MoPt4Ni4 (I4/mmm)

The starting structure is a calculated one from the Alexandria database (agm006048215).

We optimised the atoms and lattice with plane-wave PBEsol in our DFT code, keeping the symmetry. For comparison we relaxed it with the hybrid HSE06 (our DFT code) and the machine-learned potential PET-OMat-S.

Computing times, on virtual CPUs of a shared AMD EPYC server
Method | k-points | One run
PBEsol (our DFT code) | 10×10×10 | 80 s on 1 CPU
r2SCAN (VASP) | 10×10×10 | not given
TM (VASP) | 10×10×10 | not given
HSE06 (our DFT code) | 10×10×10 | 70 s on 16 CPUs
PET-OMat-S | n/a | under 1 s on 1 CPU
One run is the wall time to compute the 9-atom cell from scratch, at fixed geometry with those k-points, plus any analysis of its bands, orbitals and charges, which differs between methods.

The properties listed below are for a state with no moment on Ni. HSE06 tends to make a metal's bands too wide and its moments too large, so a GGA is often nearer to measurement. The density of states is a broadened average over interpolated bands, and can be 20% or more from the value at the Fermi level itself.

The crystal is tetragonal, I4/mmm (No. 139), with a = 7.895 Å, c = 3.795 Å. Its sites are Ni 8i (0, 0.337, 0); Mo 2a (0, 0, 0); Pt 8h (0.333, 0.333, 0).

Formation energy (eV/atom): PBEsol gives −0.112, HSE06 gives −0.021, PET-OMat-S gives −0.115
Volume per atom (Å³): PBEsol gives 13.14, HSE06 gives 13.23, PET-OMat-S gives 13.62
Bulk modulus (GPa): PET-OMat-S gives 218
Density of states at E_F (states/eV per atom): PBEsol gives 1.28, HSE06 gives 0.61

It has no band gap in PBEsol, and the states at the Fermi level are mainly Ni d and Pt d. It has none in HSE06 either.

At 0 K, PET-OMat-S finds no imaginary vibration in a supercell of 72 atoms.